Relaxed structures: Ta2WCo5

Hydrostatic pressure was applied to Ta2WCo5. The atoms and the lattice relaxed at each pressure.

Ta2WCo5 (Pmmm), relaxed in PBEsol (Quantum ESPRESSO):
{"group": "Pmmm", "cell": {"a": 3.597, "b": 3.638, "c": 7.555}, "sites": [["Co", "1b", 0.5, 0, 0], ["Co", "1d", 0.5, 0, 0.5], ["Co", "1g", 0, 0.5, 0.5], ["Co", "2t", 0.5, 0.5, 0.2602], ["Ta", "2q", 0, 0, 0.2683], ["W", "1e", 0, 0.5, 0]]}

Ta2WCo5 (Pmmm), at 4 GPa, relaxed in r2SCAN (VASP):
{"group": "Pmmm", "cell": {"a": 3.602, "b": 3.632, "c": 7.562}, "sites": [["Co", "1b", 0.5, 0, 0], ["Co", "1d", 0.5, 0, 0.5], ["Co", "1g", 0, 0.5, 0.5], ["Co", "2t", 0.5, 0.5, 0.2608], ["Ta", "2q", 0, 0, 0.2681], ["W", "1e", 0, 0.5, 0]]}

Ta2WCo5 (Pmmm), at 4 GPa, relaxed in PBEsol (Quantum ESPRESSO):
{"group": "Pmmm", "cell": {"a": 3.58, "b": 3.621, "c": 7.519}, "sites": [["Co", "1b", 0.5, 0, 0], ["Co", "1d", 0.5, 0, 0.5], ["Co", "1g", 0, 0.5, 0.5], ["Co", "2t", 0.5, 0.5, 0.2604], ["Ta", "2q", 0, 0, 0.2682], ["W", "1e", 0, 0.5, 0]]}

Ta2WCo5 (Pmmm), at 8 GPa, relaxed in r2SCAN (VASP):
{"group": "Pmmm", "cell": {"a": 3.586, "b": 3.616, "c": 7.528}, "sites": [["Co", "1b", 0.5, 0, 0], ["Co", "1d", 0.5, 0, 0.5], ["Co", "1g", 0, 0.5, 0.5], ["Co", "2t", 0.5, 0.5, 0.2609], ["Ta", "2q", 0, 0, 0.2681], ["W", "1e", 0, 0.5, 0]]}

Ta2WCo5 (Pmmm), at 8 GPa, relaxed in PBEsol (Quantum ESPRESSO):
{"group": "Pmmm", "cell": {"a": 3.565, "b": 3.605, "c": 7.485}, "sites": [["Co", "1b", 0.5, 0, 0], ["Co", "1d", 0.5, 0, 0.5], ["Co", "1g", 0, 0.5, 0.5], ["Co", "2t", 0.5, 0.5, 0.2605], ["Ta", "2q", 0, 0, 0.2681], ["W", "1e", 0, 0.5, 0]]}

Ta2WCo5 (Pmmm), at 12 GPa, relaxed in r2SCAN (VASP):
{"group": "Pmmm", "cell": {"a": 3.57, "b": 3.601, "c": 7.495}, "sites": [["Co", "1b", 0.5, 0, 0], ["Co", "1d", 0.5, 0, 0.5], ["Co", "1g", 0, 0.5, 0.5], ["Co", "2t", 0.5, 0.5, 0.2611], ["Ta", "2q", 0, 0, 0.268], ["W", "1e", 0, 0.5, 0]]}

Ta2WCo5 (Pmmm), at 12 GPa, relaxed in PBEsol (Quantum ESPRESSO):
{"group": "Pmmm", "cell": {"a": 3.55, "b": 3.59, "c": 7.452}, "sites": [["Co", "1b", 0.5, 0, 0], ["Co", "1d", 0.5, 0, 0.5], ["Co", "1g", 0, 0.5, 0.5], ["Co", "2t", 0.5, 0.5, 0.2607], ["Ta", "2q", 0, 0, 0.268], ["W", "1e", 0, 0.5, 0]]}
